HfZrGe (P-62m)

This crystal was modelled from HfTiGe (P-62m) by replacing Ti by Zr.

VASP relaxed the cell in r2SCAN, with PBE PAW potentials (Ge_d, Zr_sv, Hf_pv), a 500 eV cutoff, Gaussian smearing of 0.1 eV. That geometry also served for SG4 (VASP). A copy was also relaxed with PBEsol (GPAW) and the machine-learned potential MACE-MPA-0.

Computing times, on virtual CPUs of a shared AMD EPYC server
Method | k-points | One run
r2SCAN (VASP) | 6×6×9 | not given
r2SCAN (GPAW) | 6×6×9 | 17 min on 8 CPUs
PBEsol (GPAW) | 6×6×9 | 4.2 min on 2 CPUs
SG4 (VASP) | 6×6×9 | not given
MACE-MPA-0 | n/a | under 1 s on 1 CPU
One run is the wall time to compute the 9-atom cell from scratch, at fixed geometry with those k-points, plus any analysis of its bands, orbitals and charges, which differs between methods.

SG4 is a GGA for solids, built on the semiclassical atom's expansion to fourth order. The density of states is a broadened average over interpolated bands, and can be 20% or more from the value at the Fermi level itself. The k-mesh alone can make changes of about 3% in the density of states, so its trend here is hardly resolved.

The crystal is hexagonal, P-62m (No. 189), with a = 7.411 Å, c = 3.760 Å. Its sites are Zr 3g (0, 0.2580, 1/2); Ge 1a (0, 0, 0), 2d (1/3, 2/3, 1/2); Hf 3f (0, 0.5963, 0).

At 0 K, MACE-MPA-0 finds no imaginary vibration in a supercell of 18 atoms.

Property | r2SCAN | PBEsol | MACE-MPA-0 | SG4
Formation energy (eV/atom) | −0.684 | −0.689 | −0.629 | n/a
Volume per atom (Å³) | 19.87 | 19.44 | 19.60 | n/a
Bulk modulus (GPa) | n/a | n/a | 134 | n/a
Density of states within 0.4 eV of E_F (states/eV per atom) | 0.55 | 0.66 | n/a | 0.65

It has no band gap in r2SCAN, and the states at the Fermi level are mainly Zr d and Hf d.